Computed properties of Cs4Pb3GeBr12 (Im-3m)

This crystal was modelled from CsPbBr3 (Pm-3m) by replacing 25% of the Pb by Cd in an ordered pattern, then replacing Cd by Ge.

VASP relaxed the cell in r2SCAN, with PBE PAW potentials (Ge_d, Br, Cs_sv, Pb_d), a 500 eV cutoff, Gaussian smearing of 0.02 eV. That geometry also served for the hybrid HSE06@PBE (GPAW).

Computing times, on virtual CPUs of a shared Intel Xeon server
Method | k-points | One run
r2SCAN (VASP) | 3×3×3 | not given
r2SCAN (GPAW) | 3×3×3 | 18 min on 8 CPUs
LAK (VASP) | 3×3×3 | not given
HSE06@PBE (GPAW) | 2×2×2 | 2.3 min on 8 CPUs
One run is the wall time to compute the 20-atom cell from scratch, at fixed geometry with those k-points, plus any analysis of its bands, orbitals and charges, which differs between methods.

A machine-learned potential finds that this structure, once disturbed, distorts and gains at least 14 meV per atom. Spin-orbit coupling is left out of the properties listed below, though the crystal holds Pb. The formation energy's elemental references include the Br2 molecule.

The crystal is cubic (Im-3m). Its primitive cell in POSCAR format:
Cs4Pb3GeBr12
1.0
-5.842 -5.842 5.842
5.842 -5.842 -5.842
5.842 -5.842 5.842
Br Cs Ge Pb
12 4 1 3
Direct
0.5 0.2405 0.7595
0.5 0.7595 0.2405
0 0.25 0.25
0 0.75 0.75
0.2595 0.7595 0
0.25 0.25 0.5
0.75 0.75 0.5
0.7405 0.2405 0
0.2595 0 0.2405
0.25 0.5 0.75
0.7405 0 0.7595
0.75 0.5 0.25
0 0 0
0 0.5 0.5
0.5 0 0.5
0.5 0.5 0
0.5 0 0
0.5 0.5 0.5
0 0 0.5
0 0.5 0

Band gap (eV): r2SCAN gives 1.69, HSE06@PBE gives 1.89
Formation energy (eV/atom): r2SCAN gives −1.524
Volume per atom (Å³): r2SCAN gives 39.88
Harmonic-mean electron mass (m_e): r2SCAN gives 0.212

In r2SCAN the gap is direct; the valence edge is mainly Br p and Pb s; the conduction edge is mainly Pb p and Ge p. PBEsol in the program VASP disagrees on the band gap, giving 1.15 eV. Local-orbital PBEsol in the program SIESTA disagrees on the band gap, giving 1.18 eV.

At 0 K, the machine-learned potential MACE-MPA-0 finds it unstable, with imaginary vibration at the zone centre (down to 63i cm⁻¹).